Tetragonal LaPt2Ga2 from first principles

This crystal was built from LaPt2Ge2 (P4/nmm) by replacing Ge by Ga.

Method
VASP relaxed the cell in r2SCAN, with PBE PAW potentials (Ga_d, La, Pt), a 500 eV cutoff, Gaussian smearing of 0.1 eV. A copy was also relaxed with PBEsol (VASP) and the machine-learned potential PET-OMAD-S.

Computing times, on virtual CPUs of a shared AMD EPYC server
Method | k-points | One run
r2SCAN (VASP) | 7×7×3 | 3.4 min on 4 CPUs
PBEsol (VASP) | 7×7×3 | 1.9 min on 2 CPUs
PET-OMAD-S | n/a | under 1 s on 1 CPU
One run is the wall time to compute the 10-atom cell from scratch, at fixed geometry with those k-points, plus any analysis of its bands, orbitals and charges, which differs between methods.

A machine-learned potential finds that this structure, once disturbed, distorts and gains at least 7 meV per atom. The density of states is a broadened average over interpolated bands, and can be 20% or more from the value at the Fermi level itself.

Structure
The crystal is tetragonal (P4/nmm). Its primitive cell in POSCAR format:
LaPt2Ga2
1.0
4.3576 0 0
0 4.3576 0
0 0 10.2841
Ga La Pt
4 2 4
Direct
0 0 0.5
0.5 0.5 0.5
0.5 0 0.8729
0 0.5 0.1271
0.5 0 0.2538
0 0.5 0.7462
0 0 0
0.5 0.5 0
0.5 0 0.6307
0 0.5 0.3693

Stability
At 0 K, PET-OMAD-S finds no imaginary vibration in a supercell of 40 atoms.

Properties
Formation energy (eV/atom): r2SCAN gives −1.088, PBEsol gives −0.977, PET-OMAD-S gives −0.961
Volume per atom (Å³): r2SCAN gives 19.53, PBEsol gives 19.10, PET-OMAD-S gives 18.99
Bulk modulus (GPa): PET-OMAD-S gives 121
Density of states at E_F (states/eV per atom): r2SCAN gives 0.68, PBEsol gives 0.73

It has no band gap in r2SCAN.